Crystal record: Mg2ScAg (I4/mmm)

Mg2ScAg was derived from Mg2ScZn (I4/mmm) by replacing Zn by Ag.

VASP relaxed the cell in r2SCAN, with PBE PAW potentials (Mg, Sc_sv, Ag), a 450 eV cutoff, Gaussian smearing of 0.1 eV. A copy was also relaxed with the machine-learned potential PET-OMat-S.

Computing times, on virtual CPUs of a shared Intel Xeon server
Method | k-points | One run
r2SCAN (VASP) | 8×8×8 | 4.7 min on 2 CPUs
v2-sregTM (VASP) | 8×8×8 | 8.3 min on 1 CPU
PET-OMat-S | n/a | under 1 s on 1 CPU
One run is the wall time to compute the 8-atom cell from scratch, at fixed geometry with those k-points, plus any analysis of its bands, orbitals and charges, which differs between methods.

The cell's proportions changed by 23% as it relaxed. The density of states is a broadened average over interpolated bands, and can be 20% or more from the value at the Fermi level itself.

The crystal is tetragonal (I4/mmm). Its primitive cell in extended XYZ format, in Å:
8
Lattice="0 -4.9109 0 -4.9109 0 0 2.4554 -2.4554 -6.8426" pbc="T T T"
Mg 0 -2.455 0
Mg -2.455 0 0
Mg -2.455 -2.455 -1.827
Mg 0 -4.911 -5.016
Sc -2.455 -2.455 -4.951
Sc 0 -4.911 -1.892
Ag -2.455 -4.911 -3.421
Ag 0 -2.455 -3.421

Method | Formation energy (eV/atom) | Volume per atom (Å³) | Bulk modulus (GPa) | Density of states at E_F (states/eV per atom)
r2SCAN | −0.170 | 20.63 | n/a | 0.50
PET-OMat-S | −0.163 | 20.99 | 52 | n/a

It has no band gap in r2SCAN, and the states at the Fermi level are mainly Sc d.

At 0 K, PET-OMat-S finds no imaginary vibration in a supercell of 64 atoms.